Relaxed structures: Zr5Si3

In Zr5Si3, one Si atom in 12 was replaced by Ga, As or Sn. All runs used one cell of 32 atoms, in which the atoms and the lattice relaxed.

Zr5Si3 (P63/mcm), relaxed in r2SCAN:
{"group": "P6_3/mcm", "cell": {"a": 7.995, "c": 5.572}, "sites": [["Si", "6g", 0, 0.3887, 0.25], ["Zr", "4d", "1/3", "2/3", 0], ["Zr", "6g", 0, 0.2546, 0.75]]}

Zr5Si3 (P63/mcm), relaxed in HSE06:
{"group": "P6_3/mcm", "cell": {"a": 7.966, "c": 5.556}, "sites": [["Si", "6g", 0, 0.3892, 0.75], ["Zr", "4d", "1/3", "2/3", 0], ["Zr", "6g", 0, 0.2546, 0.25]]}

Zr5Si3 (P63/mcm), relaxed in HISS:
{"group": "P6_3/mcm", "cell": {"a": 7.95, "c": 5.554}, "sites": [["Si", "6g", 0, 0.3894, 0.75], ["Zr", "4d", "1/3", "2/3", 0], ["Zr", "6g", 0, 0.2545, 0.25]]}

Ga substituting for Si in Zr5Si3 (P63/mcm), 1 in 12, relaxed in r2SCAN:
{"group": "Amm2", "cell": {"a": 11.168, "b": 13.867, "c": 8.002}, "sites": [["Ga", "2b", 0.5, 0, 0.6099], ["Si", "2a", 0, 0, 0.6114], ["Si", "4c", 0.2518, 0, 0.3896], ["Si", "4d", 0, 0.1942, 0.1942], ["Si", "4e", 0.5, 0.1944, 0.1948], ["Si", "8f", 0.2498, 0.1939, 0.8054], ["Zr", "2a", 0, 0, 0.2544], ["Zr", "2b", 0.5, 0, 0.2504], ["Zr", "4c", 0.2471, 0, 0.7471], ["Zr", "4d", 0, 0.1275, 0.8727], ["Zr", "4e", 0.5, 0.1278, 0.8746], ["Zr", "8f", 0.1245, 0.1666, 0.4998], ["Zr", "8f", 0.2489, 0.1272, 0.1275], ["Zr", "8f", 0.3741, 0.1681, 0.4993]]}

Ga substituting for Si in Zr5Si3 (P63/mcm), 1 in 12, relaxed in PBEsol:
{"group": "Amm2", "cell": {"a": 11.044, "b": 13.757, "c": 7.938}, "sites": [["Ga", "2b", 0.5, 0, 0.6091], ["Si", "2a", 0, 0, 0.6102], ["Si", "4c", 0.2516, 0, 0.3906], ["Si", "4d", 0, 0.1948, 0.1947], ["Si", "4e", 0.5, 0.195, 0.1954], ["Si", "8f", 0.2498, 0.1945, 0.8049], ["Zr", "2a", 0, 0, 0.2532], ["Zr", "2b", 0.5, 0, 0.249], ["Zr", "4c", 0.2472, 0, 0.7483], ["Zr", "4d", 0, 0.127, 0.8732], ["Zr", "4e", 0.5, 0.1273, 0.8752], ["Zr", "8f", 0.1246, 0.1666, 0.4998], ["Zr", "8f", 0.249, 0.1266, 0.1269], ["Zr", "8f", 0.3743, 0.168, 0.4994]]}

Ga substituting for Si in Zr5Si3 (P63/mcm), 1 in 12, relaxed in HSE06:
{"group": "Amm2", "cell": {"a": 11.134, "b": 13.819, "c": 7.976}, "sites": [["Ga", "2b", 0.5, 0, 0.6093], ["Si", "2a", 0, 0, 0.6109], ["Si", "4c", 0.2518, 0, 0.3902], ["Si", "4d", 0, 0.1945, 0.1946], ["Si", "4e", 0.5, 0.1947, 0.1952], ["Si", "8f", 0.2497, 0.1942, 0.8051], ["Zr", "2a", 0, 0, 0.2541], ["Zr", "2b", 0.5, 0, 0.2501], ["Zr", "4c", 0.2469, 0, 0.7473], ["Zr", "4d", 0, 0.1274, 0.8728], ["Zr", "4e", 0.5, 0.1276, 0.8749], ["Zr", "8f", 0.1244, 0.1667, 0.4998], ["Zr", "8f", 0.2488, 0.127, 0.1273], ["Zr", "8f", 0.374, 0.1683, 0.4992]]}

Ga substituting for Si in Zr5Si3 (P63/mcm), 1 in 12, relaxed in HISS:
{"group": "Amm2", "cell": {"a": 11.13, "b": 13.793, "c": 7.961}, "sites": [["Ga", "2b", 0.5, 0, 0.6091], ["Si", "2a", 0, 0, 0.6106], ["Si", "4c", 0.2517, 0, 0.3904], ["Si", "4d", 0, 0.1947, 0.1947], ["Si", "4e", 0.5, 0.1948, 0.1953], ["Si", "8f", 0.2497, 0.1943, 0.8049], ["Zr", "2a", 0, 0, 0.2538], ["Zr", "2b", 0.5, 0, 0.2503], ["Zr", "4c", 0.247, 0, 0.7475], ["Zr", "4d", 0, 0.1272, 0.873], ["Zr", "4e", 0.5, 0.1275, 0.875], ["Zr", "8f", 0.1244, 0.1667, 0.4998], ["Zr", "8f", 0.2488, 0.1269, 0.1272], ["Zr", "8f", 0.3739, 0.1682, 0.4992]]}

As substituting for Si in Zr5Si3 (P63/mcm), 1 in 12, relaxed in r2SCAN:
{"group": "Amm2", "cell": {"a": 11.144, "b": 13.86, "c": 7.993}, "sites": [["As", "2b", 0.5, 0, 0.6144], ["Si", "2a", 0, 0, 0.6109], ["Si", "4c", 0.2471, 0, 0.3869], ["Si", "4d", 0, 0.1942, 0.1942], ["Si", "4e", 0.5, 0.1947, 0.1949], ["Si", "8f", 0.2506, 0.1943, 0.8057], ["Zr", "2a", 0, 0, 0.2542], ["Zr", "2b", 0.5, 0, 0.2531], ["Zr", "4c", 0.2479, 0, 0.7449], ["Zr", "4d", 0, 0.1275, 0.8723], ["Zr", "4e", 0.5, 0.1292, 0.8748], ["Zr", "8f", 0.1253, 0.1669, 0.5001], ["Zr", "8f", 0.2508, 0.1277, 0.1273], ["Zr", "8f", 0.3747, 0.1667, 0.4996]]}

As substituting for Si in Zr5Si3 (P63/mcm), 1 in 12, relaxed in PBEsol:
{"group": "Amm2", "cell": {"a": 11.022, "b": 13.745, "c": 7.929}, "sites": [["As", "2b", 0.5, 0, 0.6128], ["Si", "2a", 0, 0, 0.6099], ["Si", "4c", 0.2473, 0, 0.3882], ["Si", "4d", 0, 0.1948, 0.1949], ["Si", "4e", 0.5, 0.1952, 0.1953], ["Si", "8f", 0.2504, 0.1949, 0.8052], ["Zr", "2a", 0, 0, 0.2531], ["Zr", "2b", 0.5, 0, 0.2527], ["Zr", "4c", 0.2483, 0, 0.7459], ["Zr", "4d", 0, 0.1268, 0.873], ["Zr", "4e", 0.5, 0.1283, 0.8749], ["Zr", "8f", 0.1252, 0.1669, 0.5002], ["Zr", "8f", 0.2507, 0.1271, 0.1268], ["Zr", "8f", 0.3747, 0.1666, 0.4996]]}

As substituting for Si in Zr5Si3 (P63/mcm), 1 in 12, relaxed in HSE06:
{"group": "Amm2", "cell": {"a": 11.109, "b": 13.807, "c": 7.963}, "sites": [["As", "2b", 0.5, 0, 0.6131], ["Si", "2a", 0, 0, 0.6104], ["Si", "4c", 0.2473, 0, 0.3877], ["Si", "4d", 0, 0.1946, 0.1946], ["Si", "4e", 0.5, 0.195, 0.195], ["Si", "8f", 0.2505, 0.1946, 0.8055], ["Zr", "2a", 0, 0, 0.2542], ["Zr", "2b", 0.5, 0, 0.2529], ["Zr", "4c", 0.2483, 0, 0.745], ["Zr", "4d", 0, 0.1274, 0.8724], ["Zr", "4e", 0.5, 0.1289, 0.8745], ["Zr", "8f", 0.1253, 0.1668, 0.5002], ["Zr", "8f", 0.2508, 0.1277, 0.1273], ["Zr", "8f", 0.3748, 0.1666, 0.4997]]}

As substituting for Si in Zr5Si3 (P63/mcm), 1 in 12, relaxed in HISS:
{"group": "Amm2", "cell": {"a": 11.103, "b": 13.781, "c": 7.948}, "sites": [["As", "2b", 0.5, 0, 0.613], ["Si", "2a", 0, 0, 0.6101], ["Si", "4c", 0.2471, 0, 0.3879], ["Si", "4d", 0, 0.1947, 0.1947], ["Si", "4e", 0.5, 0.1951, 0.1952], ["Si", "8f", 0.2506, 0.1947, 0.8053], ["Zr", "2a", 0, 0, 0.254], ["Zr", "2b", 0.5, 0, 0.2526], ["Zr", "4c", 0.2483, 0, 0.7452], ["Zr", "4d", 0, 0.1274, 0.8725], ["Zr", "4e", 0.5, 0.1289, 0.8747], ["Zr", "8f", 0.1254, 0.1669, 0.5002], ["Zr", "8f", 0.2508, 0.1276, 0.1272], ["Zr", "8f", 0.3749, 0.1666, 0.4998]]}

Sn substituting for Si in Zr5Si3 (P63/mcm), 1 in 12, relaxed in r2SCAN:
{"group": "Amm2", "cell": {"a": 11.191, "b": 13.965, "c": 8.018}, "sites": [["Si", "2a", 0, 0, 0.6114], ["Si", "4c", 0.2514, 0, 0.3895], ["Si", "4d", 0, 0.194, 0.194], ["Si", "4e", 0.5, 0.1945, 0.1962], ["Si", "8f", 0.2486, 0.1935, 0.8054], ["Sn", "2b", 0.5, 0, 0.6087], ["Zr", "2a", 0, 0, 0.2536], ["Zr", "2b", 0.5, 0, 0.2412], ["Zr", "4c", 0.2428, 0, 0.7489], ["Zr", "4d", 0, 0.1283, 0.8722], ["Zr", "4e", 0.5, 0.1319, 0.8787], ["Zr", "8f", 0.1241, 0.1665, 0.4997], ["Zr", "8f", 0.2489, 0.1279, 0.1285], ["Zr", "8f", 0.3725, 0.1709, 0.498]]}

Sn substituting for Si in Zr5Si3 (P63/mcm), 1 in 12, relaxed in PBEsol:
{"group": "Amm2", "cell": {"a": 11.067, "b": 13.851, "c": 7.952}, "sites": [["Si", "2a", 0, 0, 0.6102], ["Si", "4c", 0.2513, 0, 0.3906], ["Si", "4d", 0, 0.1946, 0.1945], ["Si", "4e", 0.5, 0.1951, 0.1968], ["Si", "8f", 0.2485, 0.194, 0.8049], ["Sn", "2b", 0.5, 0, 0.6077], ["Zr", "2a", 0, 0, 0.2523], ["Zr", "2b", 0.5, 0, 0.24], ["Zr", "4c", 0.243, 0, 0.7501], ["Zr", "4d", 0, 0.1276, 0.8727], ["Zr", "4e", 0.5, 0.1313, 0.8792], ["Zr", "8f", 0.1241, 0.1665, 0.4997], ["Zr", "8f", 0.249, 0.1274, 0.1279], ["Zr", "8f", 0.3725, 0.1709, 0.498]]}

Sn substituting for Si in Zr5Si3 (P63/mcm), 1 in 12, relaxed in HSE06:
{"group": "Amm2", "cell": {"a": 11.156, "b": 13.908, "c": 7.99}, "sites": [["Si", "2a", 0, 0, 0.6109], ["Si", "4c", 0.2513, 0, 0.3899], ["Si", "4d", 0, 0.1943, 0.1943], ["Si", "4e", 0.5, 0.1948, 0.1964], ["Si", "8f", 0.2486, 0.1938, 0.8051], ["Sn", "2b", 0.5, 0, 0.6085], ["Zr", "2a", 0, 0, 0.2537], ["Zr", "2b", 0.5, 0, 0.2416], ["Zr", "4c", 0.2431, 0, 0.7487], ["Zr", "4d", 0, 0.1282, 0.8723], ["Zr", "4e", 0.5, 0.1317, 0.8788], ["Zr", "8f", 0.1242, 0.1665, 0.4997], ["Zr", "8f", 0.249, 0.1279, 0.1283], ["Zr", "8f", 0.3726, 0.1708, 0.498]]}

Sn substituting for Si in Zr5Si3 (P63/mcm), 1 in 12, relaxed in HISS:
{"group": "Amm2", "cell": {"a": 11.151, "b": 13.881, "c": 7.975}, "sites": [["Si", "2a", 0, 0, 0.6107], ["Si", "4c", 0.2513, 0, 0.39], ["Si", "4d", 0, 0.1945, 0.1945], ["Si", "4e", 0.5, 0.1949, 0.1964], ["Si", "8f", 0.2487, 0.194, 0.805], ["Sn", "2b", 0.5, 0, 0.6083], ["Zr", "2a", 0, 0, 0.2536], ["Zr", "2b", 0.5, 0, 0.2418], ["Zr", "4c", 0.2433, 0, 0.7487], ["Zr", "4d", 0, 0.1281, 0.8723], ["Zr", "4e", 0.5, 0.1316, 0.8788], ["Zr", "8f", 0.1242, 0.1665, 0.4998], ["Zr", "8f", 0.249, 0.1278, 0.1282], ["Zr", "8f", 0.3727, 0.1708, 0.498]]}
